Ni4FeRu3 (R-3m)

This crystal was modelled from NiFe (R-3m; itself made from Ni by substitution) by replacing 75% of the Fe by Ru in an ordered pattern.

Method
VASP relaxed the cell in PBE, with PBE PAW potentials (Fe, Ni, Ru_pv), a 450 eV cutoff, Gaussian smearing of 0.1 eV. A copy was also relaxed with the machine-learned potential SevenNet-l3i5.

Computing times, on virtual CPUs of a shared server
Method | k-points | Work | Runs | Total CPU time
PBE (VASP) | 4×4×4 or 9×9×9 | 3 cells of 8 to 32 atoms, relaxed | 23 | 20 h
SevenNet-l3i5 | n/a | 3 cells of 8 to 32 atoms, relaxed, some with phonons and elastic constants | 34 | 0.7 min
This crystal was computed as one of a series. A total includes any relaxation, mostly from another method's geometry, and further runs for band edges, spin states, other properties or references, whose cells and meshes can differ.

The density of states is a broadened average over interpolated bands, and can be 20% or more from the value at the Fermi level itself. Bulk Ni4FeRu3 was computed with parallel spins. At its relaxed geometry under PBE, one antiparallel start ends within 15 meV per magnetic atom, so the true order is left open. The k-mesh alone can make changes of about 3% in the density of states, so its trend here is hardly resolved.

Structure
The crystal is trigonal (R-3m). Its primitive cell in extended XYZ format, in Å:
8
Lattice="5.1739 0 0 -2.5869 -4.4807 0 -2.5869 1.4936 -4.2259" pbc="T T T"
Ru -1.293 0.747 -2.113
Ru -2.587 -1.494 -2.113
Ru 1.293 0.747 -2.113
Fe 0 -1.494 -2.113
Ni 0 0 0
Ni -1.293 -2.24 0
Ni 2.587 0 0
Ni 1.293 -2.24 0

Properties
Formation energy (eV/atom): PBE gives 0.135, SevenNet-l3i5 gives 0.132
Bulk modulus (GPa): SevenNet-l3i5 gives 228
Density of states within 0.4 eV of E_F (states/eV per atom): PBE gives 1.45

Stability
At 0 K, SevenNet-l3i5 finds no imaginary vibration in a supercell of 64 atoms. In PBE it is unstable against its elements.